Computed properties of MoZr2Se3Te3 (P3m1)

MoZr2Se3Te3 was built from HfZr2Se3Te3 (P3m1; itself made from ZrSe2 by substitution) by replacing Hf by Mo.

How was it computed?
VASP relaxed the cell in r2SCAN+rVV10, with PBE PAW potentials (Se, Zr_sv, Mo_sv, Te), a 450 eV cutoff, Gaussian smearing of 0.1 eV. A copy was also relaxed with rev-vdW-DF2 (VASP).

Computing times, on virtual CPUs of a shared AMD EPYC server
Method | k-points | One run
r2SCAN+rVV10 (VASP) | 10×10×2 | 4.2 min on 8 CPUs
rev-vdW-DF2 (VASP) | 10×10×2 | 2 min on 8 CPUs
One run is the wall time to compute the 9-atom cell from scratch, at fixed geometry with those k-points, plus any analysis of its bands, orbitals and charges, which differs between methods.

A machine-learned potential finds that this structure, once disturbed, distorts and gains at least 56 meV per atom. The density of states is a broadened average over interpolated bands, and can be 20% or more from the value at the Fermi level itself.

Where are the atoms?
The crystal is trigonal (P3m1). Its primitive cell in JSON:
{"lattice_angstrom": [[3.745, 0.0, 0.0], [-1.8725, 3.2432, 0.0], [0.0, 0.0, 19.3189]], "species": ["Se", "Se", "Se", "Zr", "Zr", "Te", "Te", "Te", "Mo"], "fractional": [[0.3333, 0.6667, 0.0769], [0.3333, 0.6667, 0.413], [0.6667, 0.3333, 0.925], [0.0, 0.0, 0.3328], [0.0, 0.0, 0.6727], [0.6667, 0.3333, 0.2333], [0.6667, 0.3333, 0.5749], [0.3333, 0.6667, 0.7704], [0.0, 0.0, 0.001]]}

What does the calculation predict?
Property | Method and value
Formation energy (eV/atom) | r2SCAN+rVV10 gives −0.847, rev-vdW-DF2 gives −0.735
Volume per atom (Å³) | r2SCAN+rVV10 gives 26.07, rev-vdW-DF2 gives 25.22
Density of states at E_F (states/eV per atom) | r2SCAN+rVV10 gives 0.38, rev-vdW-DF2 gives 0.47

It has no band gap in r2SCAN+rVV10.